Relaxed structures: Nb2CN

Shear strain was applied to Nb2CN between [001] and [110]. The strain is the decrease of the right angle between them, in hundredths of a radian. Indices refer to the conventional cell of the ordered crystal (P4/mmm). On the cubic axes of the simpler crystal in which C and N aren't told apart, [001] is of the type <100> and [110] is of the type <100>. Only the atoms relaxed in the strained cells.

Nb2CN (P4/mmm), unstable to distortion according to a learned potential, relaxed in optB88-vdW (CP2K):
{"group": "P4/mmm", "cell": {"a": 3.164, "c": 4.477}, "sites": [["C", "1a", 0, 0, 0], ["N", "1d", 0.5, 0.5, 0.5], ["Nb", "1b", 0, 0, 0.5], ["Nb", "1c", 0.5, 0.5, 0]]}

Nb2CN (P4/mmm), +1.5% shear strain between [001] and [110], relaxed in r2SCAN (VASP):
{"group": "C2/m", "cell": {"a": 4.444, "b": 4.444, "c": 4.448, "beta": 90.86}, "sites": [["C", "2a", 0, 0, 0], ["N", "2d", 0, 0.5, 0.5], ["Nb", "2b", 0, 0.5, 0], ["Nb", "2c", 0, 0, 0.5]]}

Nb2CN (P4/mmm), +1.5% shear strain between [001] and [110], relaxed in PBE (VASP):
{"group": "C2/m", "cell": {"a": 4.449, "b": 4.449, "c": 4.453, "beta": 90.86}, "sites": [["C", "2a", 0, 0, 0], ["N", "2d", 0, 0.5, 0.5], ["Nb", "2b", 0, 0.5, 0], ["Nb", "2c", 0, 0, 0.5]]}

Nb2CN (P4/mmm), +1.5% shear strain between [001] and [110], relaxed in optB88-vdW (CP2K):
{"group": "C2/m", "cell": {"a": 4.475, "b": 4.475, "c": 4.478, "beta": 90.86}, "sites": [["C", "2a", 0, 0, 0], ["N", "2d", 0, 0.5, 0.5], ["Nb", "2b", 0, 0.5, 0], ["Nb", "2c", 0, 0, 0.5]]}

Nb2CN (P4/mmm), +3% shear strain between [001] and [110], relaxed in r2SCAN (VASP):
{"group": "C2/m", "cell": {"a": 4.445, "b": 4.444, "c": 4.448, "beta": 91.72}, "sites": [["C", "2a", 0, 0, 0], ["N", "2d", 0, 0.5, 0.5], ["Nb", "2b", 0, 0.5, 0], ["Nb", "2c", 0, 0, 0.5]]}

Nb2CN (P4/mmm), +3% shear strain between [001] and [110], relaxed in PBE (VASP):
{"group": "C2/m", "cell": {"a": 4.45, "b": 4.449, "c": 4.453, "beta": 91.72}, "sites": [["C", "2a", 0, 0, 0], ["N", "2d", 0, 0.5, 0.5], ["Nb", "2b", 0, 0.5, 0], ["Nb", "2c", 0, 0, 0.5]]}

Nb2CN (P4/mmm), +3% shear strain between [001] and [110], relaxed in optB88-vdW (CP2K):
{"group": "C2/m", "cell": {"a": 4.475, "b": 4.475, "c": 4.478, "beta": 91.72}, "sites": [["C", "2a", 0, 0, 0], ["N", "2d", 0, 0.5, 0.5], ["Nb", "2b", 0, 0.5, 0], ["Nb", "2c", 0, 0, 0.5]]}

Nb2CN (P4/mmm), +4.5% shear strain between [001] and [110], relaxed in r2SCAN (VASP):
{"group": "C2/m", "cell": {"a": 4.445, "b": 4.444, "c": 4.449, "beta": 92.58}, "sites": [["C", "2a", 0, 0, 0], ["N", "2d", 0, 0.5, 0.5], ["Nb", "2b", 0, 0.5, 0], ["Nb", "2c", 0, 0, 0.5]]}

Nb2CN (P4/mmm), +4.5% shear strain between [001] and [110], relaxed in PBE (VASP):
{"group": "C2/m", "cell": {"a": 4.45, "b": 4.449, "c": 4.454, "beta": 92.58}, "sites": [["C", "2a", 0, 0, 0], ["N", "2d", 0, 0.5, 0.5], ["Nb", "2b", 0, 0.5, 0], ["Nb", "2c", 0, 0, 0.5]]}

Nb2CN (P4/mmm), +4.5% shear strain between [001] and [110], relaxed in optB88-vdW (CP2K):
{"group": "C2/m", "cell": {"a": 4.476, "b": 4.475, "c": 4.479, "beta": 92.58}, "sites": [["C", "2a", 0, 0, 0], ["N", "2d", 0, 0.5, 0.5], ["Nb", "2b", 0, 0.5, 0], ["Nb", "2c", 0, 0, 0.5]]}
